Relaxed structures: GaGeO3

The amount of Sn in GaGeO3 was varied, by putting it in place of one Ga atom in cells of 30 and 20 atoms. In each cell the atoms and the lattice relaxed.

GaGeO3 (P-31m), relaxed in r2SCAN (VASP):
{"group": "P-31m", "cell": {"a": 4.969, "c": 5.851}, "sites": [["Ga", "2c", "1/3", "2/3", 0], ["Ge", "2e", 0, 0, 0.2936], ["O", "6k", 0, 0.3378, 0.187]]}

Sn substituting for Ga in GaGeO3 (P-31m), 16.7% Sn, relaxed in r2SCAN (VASP):
{"group": "R32", "cell": {"a": 8.729, "c": 17.961}, "sites": [["Ga", "6c", 0, 0, 0.1677], ["Ga", "9e", 0, 0.3399, 0.5], ["Ge", "18f", 0.0031, 0.6635, 0.5975], ["O", "18f", 0.1046, 0.5499, 0.1035], ["O", "18f", 0.1079, 0.2208, 0.7719], ["O", "18f", 0.1084, 0.2205, 0.1069], ["Sn", "3b", 0, 0, 0.5]]}

Sn substituting for Ga in GaGeO3 (P-31m), 16.7% Sn, relaxed in PBEsol (VASP):
{"group": "R32", "cell": {"a": 8.748, "c": 17.903}, "sites": [["Ga", "6c", 0, 0, 0.1677], ["Ga", "9e", 0, 0.3399, 0.5], ["Ge", "18f", 0.003, 0.6635, 0.5971], ["O", "18f", 0.1046, 0.5491, 0.1029], ["O", "18f", 0.107, 0.2204, 0.7714], ["O", "18f", 0.1076, 0.22, 0.1065], ["Sn", "3b", 0, 0, 0.5]]}

Sn substituting for Ga in GaGeO3 (P-31m), 25% Sn, relaxed in r2SCAN (VASP):
{"group": "P312", "cell": {"a": 5.072, "c": 12.142}, "sites": [["Ga", "1d", "1/3", "2/3", 0.5], ["Ga", "1e", "2/3", "1/3", 0], ["Ga", "1f", "2/3", "1/3", 0.5], ["Ge", "2g", 0, 0, 0.154], ["Ge", "2g", 0, 0, 0.3624], ["O", "6l", 0.0001, 0.3373, 0.5891], ["O", "6l", 0.3383, 0.0126, 0.0932], ["Sn", "1c", "1/3", "2/3", 0]]}

Sn substituting for Ga in GaGeO3 (P-31m), 25% Sn, relaxed in PBEsol (VASP):
{"group": "P312", "cell": {"a": 5.082, "c": 12.102}, "sites": [["Ga", "1d", "1/3", "2/3", 0.5], ["Ga", "1e", "2/3", "1/3", 0], ["Ga", "1f", "2/3", "1/3", 0.5], ["Ge", "2g", 0, 0, 0.1538], ["Ge", "2g", 0, 0, 0.363], ["O", "6l", 0.0001, 0.3386, 0.5897], ["O", "6l", 0.34, 0.0134, 0.0941], ["Sn", "1c", "1/3", "2/3", 0]]}
